HfIr2B2 (I4/mmm)

HfIr2B2 was built from HfCo2B2 (I4/mmm) by replacing Co by Ir.

Method
The geometry is from r2SCAN (our DFT code, 500 eV cutoff) under symmetry constraints. Single-point runs followed with RPA@r2SCAN (VASP). Values from the hybrid HSE06 (our DFT code) and PBEsol (our DFT code) follow a separate relaxation.

Computing times, on virtual CPUs of a shared AMD EPYC server
Method | k-points | One run
r2SCAN (our DFT code) | 11×11×11 | 42 s on 1 CPU
PBEsol (our DFT code) | 11×11×11 | 26 s on 1 CPU
r2SCAN+rVV10 (our DFT code) | 11×11×11 | 24 s on 1 CPU
HSE06 (our DFT code) | 9×9×9 | 24 s on 6 CPUs
RPA@r2SCAN (VASP) | n/a | not given
One run is the wall time to compute the 5-atom cell from scratch, at fixed geometry with those k-points, plus any analysis of its bands, orbitals and charges, which differs between methods. The RPA's time for a cell covers about twenty starts of its program, on the primitive cell and several k-meshes, which count as one run.

A machine-learned potential finds that this structure, once disturbed, distorts and gains at least 32 meV per atom. The RPA's numerical error is about 5 meV per atom in a crystal with a clear gap and 15 in one without, or at times three times that, so it doesn't resolve smaller differences. HSE06 tends to make a metal's bands too wide and its moments too large, so a GGA is often nearer to measurement. The density of states is a broadened average over interpolated bands, and can be 20% or more from the value at the Fermi level itself.

Structure
Tetragonal, I4/mmm (No. 139), with a = 3.791 Å, c = 8.562 Å
B 4e (0, 0, 0.390)
Ir 4d (0, 1/2, 1/4)
Hf 2a (0, 0, 0)

Stability
At 0 K, r2SCAN finds no imaginary vibration at the zone centre.

Properties
Property | Method and value
Formation energy (eV/atom) | r2SCAN gives −0.719, HSE06 gives −0.804, PBEsol gives −0.686, RPA@r2SCAN gives −0.658
Volume per atom (Å³) | r2SCAN gives 12.31, HSE06 gives 12.23, PBEsol gives 12.16
Bulk modulus (GPa) | HSE06 gives 293, PBEsol gives 290
Density of states at E_F (states/eV per atom) | r2SCAN gives 0.22, HSE06 gives 0.18, PBEsol gives 0.26
Shear modulus (GPa) | HSE06 gives 169, PBEsol gives 157
Debye temperature from elasticity (K) | HSE06 gives 469, PBEsol gives 452
Highest phonon at Γ (cm⁻¹) | r2SCAN gives 609, HSE06 gives 614, PBEsol gives 618

It has no band gap in r2SCAN, and the states at the Fermi level are mainly Ir d and Hf d. It has none in HSE06 either.